Monoclinic Ag2PbSiS2Se2 from first principles

This crystal was derived from Li2PbSnS2Se2 (C2) by replacing Li by Ag, then replacing Sn by Si.

PBEsol: plane-wave DFT (our DFT code), gave the structure
HSE06: hybrid DFT (our DFT code), relaxed for itself
PET-MAD-S 1.6: machine-learned potential, relaxed for itself

Computing times, on virtual CPUs of a shared AMD EPYC server
Method | k-points | One run
PBEsol (our DFT code) | 5×5×5 | 65 s on 1 CPU
r2SCAN (our DFT code) | 5×5×5 | 1.7 min on 1 CPU
MGGAC (VASP) | 5×5×5 | not given
PBEsol0 (VASP) | 3×3×3 | not given
HSE06 (our DFT code) | 3×3×3 | 2.4 min on 1 CPU
PET-MAD-S 1.6 | n/a | under 1 s on 1 CPU
One run is the wall time to compute the 8-atom cell from scratch, at fixed geometry with those k-points, plus any analysis of its bands, orbitals and charges, which differs between methods. Semilocal runs correct the energies, forces and stresses of HSE06 (our DFT code) for a coarse k-mesh, and a single run's time leaves them out.

Spin-orbit coupling is left out of the properties listed below, though the crystal holds Pb. The formation energy's elemental references include the S8 molecule. The HSE06 k-mesh is coarse, which can put its gap about 0.1 eV off.

The crystal is monoclinic (C2). Its primitive cell in extended XYZ format, in Å:
8
Lattice="5.1872 -3.3544 -0.0062 5.1872 3.3544 -0.0062 -4.1634 0 5.246" pbc="T T T"
Ag 1.039 -0.272 1.074
Ag 5.172 -0.272 4.16
S 4.842 -1.921 2.245
S 1.369 -1.921 2.988
Se 3.449 2.182 4.387
Se 2.762 2.182 0.846
Si 3.106 -3.11 2.617
Pb 5.187 -0.122 -0.006

Si has 2 S at 2.14 and 2 Se at 2.29 Å; Ag has 2 S at 2.49 to 2.55 and 1 Se at 2.54 Å; Pb has 2 S at 2.90 and 2 Se at 3.07 Å.

Property | PBEsol | HSE06 | PET-MAD-S 1.6
Band gap (eV) | 0.69 | 2.12 | n/a
Formation energy (eV/atom) | −0.376 | −0.469 | −0.492
Volume per atom (Å³) | 22.80 | 24.48 | 23.88
Bulk modulus (GPa) | 43 | n/a | 37
Harmonic-mean electron mass (m_e) | 0.601 | 0.583 | n/a

In PBEsol the gap is indirect; the valence edge is mainly S p, Se p and Ag d; the conduction edge is mainly Pb p.

At 0 K, PBEsol finds no imaginary vibration at the zone centre.